Cs5CuAs2 (R-3m)

The starting structure is a calculated one from the Alexandria database (agm002208234).

Structure relaxed by r2SCAN in our DFT code. Also run on that structure: the hybrid HSE06 (our DFT code). Relaxed separately: PBEsol (our DFT code).

Computing times, on virtual CPUs of a shared AMD EPYC server
Method | k-points | One run
r2SCAN (our DFT code) | 5×5×5 | 50 s on 1 CPU
r2SCAN (VASP) | 5×5×5 | not given
PBEsol (our DFT code) | 5×5×5 | 36 s on 1 CPU
r2SCAN+D3(BJ)-ATM (our DFT code) | 5×5×5 | 32 s on 1 CPU
HSE06 (our DFT code) | 3×3×3 | 42 s on 2 CPUs
HSE12s (our DFT code) | 3×3×3 | 49 s on 2 CPUs
One run is the wall time to compute the 8-atom cell from scratch, at fixed geometry with those k-points, plus any analysis of its bands, orbitals and charges, which differs between methods. Semilocal runs correct the energies, forces and stresses of HSE06 (our DFT code) and HSE12s (our DFT code) for a coarse k-mesh, and a single run's time leaves them out.

The HSE06 k-mesh is coarse, which can put its gap about 0.1 eV off.

Property | Method and value
Band gap (eV) | r2SCAN gives 1.10, HSE06 gives 1.44, PBEsol gives 0.77
Formation energy (eV/atom) | r2SCAN gives −0.440, PBEsol gives −0.315
Volume per atom (Å³) | r2SCAN gives 39.10, PBEsol gives 37.04
Bulk modulus (GPa) | PBEsol gives 17
Harmonic-mean electron mass (m_e) | r2SCAN gives 0.439, HSE06 gives 0.218, PBEsol gives 0.425
Harmonic-mean hole mass (m_e) | r2SCAN gives 0.88, HSE06 gives 0.86, PBEsol gives 0.71

In r2SCAN the gap is indirect; the conduction edge is mainly Cs d.

At 0 K, PBEsol finds no imaginary vibration at the zone centre.

The crystal is trigonal (R-3m). Its primitive cell in JSON:
{"lattice_angstrom": [[-3.1177, 5.4, 0.0], [3.1177, 5.4, 0.0], [-3.1177, -1.8, -9.2905]], "species": ["Cu", "As", "As", "Cs", "Cs", "Cs", "Cs", "Cs"], "fractional": [[0.5, 0.0, 0.5], [0.4167, 0.1666, 0.75], [0.5833, 0.8334, 0.25], [0.0, 0.0, 0.0], [0.14, 0.72, 0.58], [0.86, 0.28, 0.42], [0.2837, 0.4326, 0.149], [0.7163, 0.5674, 0.851]]}